Relaxed structures: Ni

In pure Ni, a fraction x of the Ni atoms was replaced by Fe. Every composition used one cell of 4 atoms, and the atoms and the lattice relaxed.

FeNi3 (Pm-3m), spin-polarized, relaxed in PBE (VASP):
{"group": "Pm-3m", "cell": {"a": 3.541}, "sites": [["Fe", "1a", 0, 0, 0], ["Ni", "3c", 0, 0.5, 0.5]]}

Fe3Ni (Pm-3m), spin-polarized, relaxed in PBE (VASP):
{"group": "Pm-3m", "cell": {"a": 3.593}, "sites": [["Fe", "3d", 0, 0, 0.5], ["Ni", "1b", 0.5, 0.5, 0.5]]}

Fe (Fm-3m), spin-polarized, relaxed in PBE (VASP):
{"group": "Fm-3m", "cell": {"a": 3.481}, "sites": [["Fe", "4a", 0, 0, 0]]}
